Tetragonal GeScSbS4 from first principles

This crystal was derived from GeBiSbTe4 (I-4m2; itself made from GeSb2Te4 by substitution) by replacing Te by S, then replacing Bi by Sc.

How was it computed?
We optimised the atoms and lattice with plane-wave PBE in GPAW, keeping the symmetry. For comparison we relaxed it with the machine-learned potential PET-MAD-S 1.6.

Computing times, on virtual CPUs of a shared server
Method | k-points | One run
PBE (GPAW) | 9×9×9 | 8.4 min on 2 CPUs
PET-MAD-S 1.6 | n/a | under 1 s on 1 CPU
One run is the wall time to compute the 7-atom cell from scratch, at fixed geometry with those k-points, plus any analysis of its bands, orbitals and charges, which differs between methods.

A machine-learned potential finds that this structure, once disturbed, distorts and gains at least 28 meV per atom. The formation energy's elemental references include the S8 molecule.

Where are the atoms?
data_GeScSbS4
_symmetry_space_group_name_H-M 'I-4m2'
_symmetry_Int_Tables_number 119
_cell_length_a 5.382
_cell_length_b 5.382
_cell_length_c 10.725
_cell_angle_alpha 90
_cell_angle_beta 90
_cell_angle_gamma 90
loop_
_atom_site_label
_atom_site_fract_x
_atom_site_fract_y
_atom_site_fract_z
Ge1 0 0 0
Sb1 0 0 0.5
S1 0.5 0 0.0108
S2 0 0 0.2475
Sc1 0.5 0 0.25

Sc has 6 S at 2.57 to 2.69 Å; Ge has 6 S at 2.65 to 2.69 Å; Sb has 6 S at 2.69 to 2.71 Å.

What is known of its stability?
At 0 K, PET-MAD-S 1.6 finds it unstable, with imaginary vibration at the zone centre (down to 182i cm⁻¹).

What does the calculation predict?
Formation energy (eV/atom): PBE gives −0.753, PET-MAD-S 1.6 gives −0.848
Volume per atom (Å³): PBE gives 22.19, PET-MAD-S 1.6 gives 22.09

It has no band gap in PBE.